Relaxed structures: Y2BiO2

The amount of In in Y2BiO2 was varied, by putting it in place of one Bi atom in cells of 45 and 25 atoms. In each cell the atoms and the lattice relaxed.

Y2BiO2 (I4/mmm), relaxed in HISS:
{"group": "I4/mmm", "cell": {"a": 3.857, "c": 13.491}, "sites": [["Bi", "2a", 0, 0, 0], ["O", "4d", 0, 0.5, 0.25], ["Y", "4e", 0, 0, 0.3307]]}

In substituting for Bi in Y2BiO2 (I4/mmm), 11.1% In, relaxed in r2SCAN:
{"group": "I4/mmm", "cell": {"a": 11.577, "c": 13.594}, "sites": [["Bi", "8h", 0.1713, 0.1713, 0.5], ["Bi", "8i", 0, 0.3182, 0], ["In", "2a", 0, 0, 0], ["O", "4d", 0, 0.5, 0.25], ["O", "16k", 0.1659, 0.3341, 0.25], ["O", "16n", 0, 0.1669, 0.2557], ["Y", "4e", 0, 0, 0.3359], ["Y", "16m", 0.1651, 0.1651, 0.172], ["Y", "16n", 0, 0.3345, 0.3329]]}

In substituting for Bi in Y2BiO2 (I4/mmm), 11.1% In, relaxed in PBEsol:
{"group": "I4/mmm", "cell": {"a": 11.483, "c": 13.438}, "sites": [["Bi", "8h", 0.1719, 0.1719, 0.5], ["Bi", "8i", 0, 0.3192, 0], ["In", "2a", 0, 0, 0], ["O", "4d", 0, 0.5, 0.25], ["O", "16k", 0.1659, 0.3341, 0.25], ["O", "16n", 0, 0.1668, 0.2556], ["Y", "4e", 0, 0, 0.3366], ["Y", "16m", 0.1652, 0.1652, 0.1714], ["Y", "16n", 0, 0.3346, 0.3336]]}

In substituting for Bi in Y2BiO2 (I4/mmm), 11.1% In, relaxed in HSE06:
{"group": "I4/mmm", "cell": {"a": 11.538, "c": 13.656}, "sites": [["Bi", "8h", 0.1732, 0.1732, 0.5], ["Bi", "8i", 0, 0.3189, 0], ["In", "2a", 0, 0, 0], ["O", "4d", 0, 0.5, 0.25], ["O", "16k", 0.1658, 0.3342, 0.25], ["O", "16n", 0, 0.1669, 0.2572], ["Y", "4e", 0, 0, 0.3363], ["Y", "16m", 0.1644, 0.1644, 0.1735], ["Y", "16n", 0, 0.3349, 0.3324]]}

In substituting for Bi in Y2BiO2 (I4/mmm), 11.1% In, relaxed in HISS:
{"group": "I4/mmm", "cell": {"a": 11.528, "c": 13.645}, "sites": [["Bi", "8h", 0.174, 0.174, 0.5], ["Bi", "8i", 0, 0.3183, 0], ["In", "2a", 0, 0, 0], ["O", "4d", 0, 0.5, 0.25], ["O", "16k", 0.1658, 0.3342, 0.25], ["O", "16n", 0, 0.1669, 0.2576], ["Y", "4e", 0, 0, 0.3365], ["Y", "16m", 0.1643, 0.1643, 0.1738], ["Y", "16n", 0, 0.335, 0.3324]]}

In substituting for Bi in Y2BiO2 (I4/mmm), 20% In, relaxed in r2SCAN:
{"group": "I4/m", "cell": {"a": 8.605, "c": 13.751}, "sites": [["Bi", "8h", 0.1077, 0.3165, 0.5], ["In", "2a", 0, 0, 0], ["O", "4d", 0, 0.5, 0.25], ["O", "16i", 0.1008, 0.8008, 0.2557], ["Y", "4e", 0, 0, 0.3355], ["Y", "16i", 0.0963, 0.2958, 0.1711]]}

In substituting for Bi in Y2BiO2 (I4/mmm), 20% In, relaxed in PBEsol:
{"group": "I4/m", "cell": {"a": 8.54, "c": 13.559}, "sites": [["Bi", "8h", 0.107, 0.3136, 0.5], ["In", "2a", 0, 0, 0], ["O", "4d", 0, 0.5, 0.25], ["O", "16i", 0.1006, 0.8006, 0.2546], ["Y", "4e", 0, 0, 0.3354], ["Y", "16i", 0.0971, 0.2967, 0.17]]}

In substituting for Bi in Y2BiO2 (I4/mmm), 20% In, relaxed in HSE06:
{"group": "I4/m", "cell": {"a": 8.588, "c": 13.795}, "sites": [["Bi", "8h", 0.103, 0.3211, 0.5], ["In", "2a", 0, 0, 0], ["O", "4d", 0, 0.5, 0.25], ["O", "16i", 0.1011, 0.8008, 0.2563], ["Y", "4e", 0, 0, 0.3351], ["Y", "16i", 0.0958, 0.2953, 0.172]]}

In substituting for Bi in Y2BiO2 (I4/mmm), 20% In, relaxed in HISS:
{"group": "I4/m", "cell": {"a": 8.584, "c": 13.782}, "sites": [["Bi", "8h", 0.1028, 0.3231, 0.5], ["In", "2a", 0, 0, 0], ["O", "4d", 0, 0.5, 0.25], ["O", "16i", 0.1011, 0.8009, 0.2566], ["Y", "4e", 0, 0, 0.3353], ["Y", "16i", 0.0956, 0.2951, 0.1722]]}
